Orthorhombic Ta2V3Mo3 from first principles

Ta2V3Mo3 was modelled from Ta2W3Mo3 (Pmm2; itself made from W by substitution) by replacing W by V.

Structure relaxed by PBE in the program VASP. Relaxed separately: the machine-learned potential MACE-MPA-0.

Computing times, on virtual CPUs of a shared server
Method | k-points | One run
PBE (VASP) | 11×8×4 | 2.5 min on 4 CPUs
MACE-MPA-0 | n/a | under 1 s on 1 CPU
One run is the wall time to compute the 8-atom cell from scratch, at fixed geometry with those k-points, plus any analysis of its bands, orbitals and charges, which differs between methods.

The density of states is a broadened average over interpolated bands, and can be 20% or more from the value at the Fermi level itself.

The crystal is orthorhombic (Pmm2). Its primitive cell in extended XYZ format, in Å:
8
Lattice="3.1432 0 0 0 4.5025 0 0 0 8.7831" pbc="T T T"
Mo 1.572 0 6.63
Mo 1.572 0 2.149
Mo 0 2.251 2.104
Ta 0 2.251 6.677
Ta 1.572 2.251 4.314
V 0 0 0.001
V 1.572 2.251 0.088
V 0 0 4.385

At 0 K, MACE-MPA-0 finds no imaginary vibration in a supercell of 64 atoms.

Formation energy (eV/atom): PBE gives −0.065, MACE-MPA-0 gives −0.073
Volume per atom (Å³): PBE gives 15.54, MACE-MPA-0 gives 15.60
Bulk modulus (GPa): MACE-MPA-0 gives 240
Density of states at E_F (states/eV per atom): PBE gives 1.05

It has no band gap in PBE, and the states at the Fermi level are mainly V d and Mo d.